Relaxed structures: Pt2Sn3

The amount of W in Pt2Sn3 was varied, by putting it in place of one Sn atom (10-fold site) in cells of 30 and 10 atoms. In each cell the atoms and the lattice relaxed.

Pt2Sn3 (P63/mmc), relaxed in r2SCAN+rVV10 (our DFT code):
{"group": "P6_3/mmc", "cell": {"a": 4.349, "c": 13.014}, "sites": [["Pt", "4f", "1/3", "2/3", 0.1429], ["Sn", "2b", 0, 0, 0.25], ["Sn", "4f", "1/3", "2/3", 0.5713]]}

Pt2Sn3 (P63/mmc), relaxed in mBEEF (VASP):
{"group": "P6_3/mmc", "cell": {"a": 4.331, "c": 12.912}, "sites": [["Pt", "4f", "1/3", "2/3", 0.1436], ["Sn", "2b", 0, 0, 0.25], ["Sn", "4f", "1/3", "2/3", 0.5711]]}

W substituting for Sn (10-fold site) in Pt2Sn3 (P63/mmc), 5.56% W, relaxed in r2SCAN (our DFT code):
{"group": "P31m", "cell": {"a": 7.573, "c": 12.936}, "sites": [["Pt", "1a", 0, 0, 0.6321], ["Pt", "1a", 0, 0, 0.8543], ["Pt", "2b", "1/3", "2/3", 0.6405], ["Pt", "2b", "1/3", "2/3", 0.8558], ["Pt", "3c", 0, 0.3117, 0.3603], ["Pt", "3c", 0, 0.3373, 0.1448], ["Sn", "1a", 0, 0, 0.0744], ["Sn", "2b", "1/3", "2/3", 0.0714], ["Sn", "2b", "1/3", "2/3", 0.4247], ["Sn", "3c", 0, 0.3328, 0.9287], ["Sn", "3c", 0, 0.3333, 0.5696], ["Sn", "3c", 0, 0.664, 0.2568], ["Sn", "3c", 0, 0.6676, 0.7478], ["W", "1a", 0, 0, 0.4304]]}

W substituting for Sn (10-fold site) in Pt2Sn3 (P63/mmc), 5.56% W, relaxed in PBEsol (our DFT code):
{"group": "P31m", "cell": {"a": 7.549, "c": 12.865}, "sites": [["Pt", "1a", 0, 0, 0.6337], ["Pt", "1a", 0, 0, 0.8541], ["Pt", "2b", "1/3", "2/3", 0.6408], ["Pt", "2b", "1/3", "2/3", 0.8553], ["Pt", "3c", 0, 0.311, 0.3598], ["Pt", "3c", 0, 0.3368, 0.1455], ["Sn", "1a", 0, 0, 0.0748], ["Sn", "2b", "1/3", "2/3", 0.0718], ["Sn", "2b", "1/3", "2/3", 0.4242], ["Sn", "3c", 0, 0.3326, 0.5697], ["Sn", "3c", 0, 0.3328, 0.9286], ["Sn", "3c", 0, 0.6638, 0.256], ["Sn", "3c", 0, 0.6673, 0.7479], ["W", "1a", 0, 0, 0.4307]]}

W substituting for Sn (10-fold site) in Pt2Sn3 (P63/mmc), 5.56% W, relaxed in r2SCAN+rVV10 (our DFT code):
{"group": "P31m", "cell": {"a": 7.539, "c": 12.889}, "sites": [["Pt", "1a", 0, 0, 0.6326], ["Pt", "1a", 0, 0, 0.8543], ["Pt", "2b", "1/3", "2/3", 0.6407], ["Pt", "2b", "1/3", "2/3", 0.8558], ["Pt", "3c", 0, 0.3125, 0.3602], ["Pt", "3c", 0, 0.3371, 0.1449], ["Sn", "1a", 0, 0, 0.0742], ["Sn", "2b", "1/3", "2/3", 0.0713], ["Sn", "2b", "1/3", "2/3", 0.4248], ["Sn", "3c", 0, 0.3329, 0.9288], ["Sn", "3c", 0, 0.3333, 0.5696], ["Sn", "3c", 0, 0.6639, 0.2565], ["Sn", "3c", 0, 0.6677, 0.7478], ["W", "1a", 0, 0, 0.4304]]}

W substituting for Sn (10-fold site) in Pt2Sn3 (P63/mmc), 5.56% W, relaxed in HSE06 (our DFT code):
{"group": "P31m", "cell": {"a": 7.549, "c": 12.902}, "sites": [["Pt", "1a", 0, 0, 0.6314], ["Pt", "1a", 0, 0, 0.8539], ["Pt", "2b", "1/3", "2/3", 0.6407], ["Pt", "2b", "1/3", "2/3", 0.8557], ["Pt", "3c", 0, 0.312, 0.3603], ["Pt", "3c", 0, 0.3386, 0.1449], ["Sn", "1a", 0, 0, 0.0749], ["Sn", "2b", "1/3", "2/3", 0.0709], ["Sn", "2b", "1/3", "2/3", 0.4248], ["Sn", "3c", 0, 0.3326, 0.9287], ["Sn", "3c", 0, 0.3334, 0.5695], ["Sn", "3c", 0, 0.6629, 0.2577], ["Sn", "3c", 0, 0.6677, 0.7475], ["W", "1a", 0, 0, 0.4299]]}

W substituting for Sn (10-fold site) in Pt2Sn3 (P63/mmc), 16.7% W, relaxed in r2SCAN (our DFT code):
10
Lattice="4.336 0 0 -2.168 3.7551 0 0 0 12.8555" pbc="T T T"
Sn 2.168 1.252 0.921
Pt 0 2.503 1.891
Sn 0 0 3.242
Pt 0 2.503 4.761
Sn 2.168 1.252 5.56
W 0 2.503 7.388
Pt 2.168 1.252 8.175
Sn 0 0 9.454
Pt 2.168 1.252 10.972
Sn 0 2.503 11.914

W substituting for Sn (10-fold site) in Pt2Sn3 (P63/mmc), 16.7% W, relaxed in PBEsol (our DFT code):
10
Lattice="4.3209 0 0 -2.1604 3.742 0 0 0 12.7769" pbc="T T T"
Sn 2.16 1.247 0.914
Pt 0 2.495 1.889
Sn 0 0 3.23
Pt 0 2.495 4.723
Sn 2.16 1.247 5.52
W 0 2.495 7.349
Pt 2.16 1.247 8.126
Sn 0 0 9.405
Pt 2.16 1.247 10.893
Sn 0 2.495 11.836

W substituting for Sn (10-fold site) in Pt2Sn3 (P63/mmc), 16.7% W, relaxed in r2SCAN+rVV10 (our DFT code):
10
Lattice="4.318 0 0 -2.159 3.7395 0 0 0 12.8062" pbc="T T T"
Sn 2.159 1.247 0.915
Pt 0 2.493 1.883
Sn 0 0 3.23
Pt 0 2.493 4.734
Sn 2.159 1.247 5.538
W 0 2.493 7.361
Pt 2.159 1.247 8.147
Sn 0 0 9.427
Pt 2.159 1.247 10.925
Sn 0 2.493 11.871

W substituting for Sn (10-fold site) in Pt2Sn3 (P63/mmc), 16.7% W, relaxed in mBEEF (VASP):
10
Lattice="4.2987 0 0 -2.1494 3.7228 0 0 0 12.7095" pbc="T T T"
Sn 2.149 1.241 0.907
Pt 0 2.482 1.88
Sn 0 0 3.19
Pt 0 2.482 4.7
Sn 2.149 1.241 5.487
W 0 2.482 7.306
Pt 2.149 1.241 8.089
Sn 0 0 9.356
Pt 2.149 1.241 10.838
Sn 0 2.482 11.794

W substituting for Sn (10-fold site) in Pt2Sn3 (P63/mmc), 16.7% W, relaxed in HSE06 (our DFT code):
10
Lattice="4.3213 0 0 -2.1606 3.7423 0 0 0 12.8222" pbc="T T T"
Sn 2.161 1.247 0.915
Pt 0 2.495 1.888
Sn 0 0 3.228
Pt 0 2.495 4.751
Sn 2.161 1.247 5.553
W 0 2.495 7.368
Pt 2.161 1.247 8.157
Sn 0 0 9.428
Pt 2.161 1.247 10.936
Sn 0 2.495 11.888
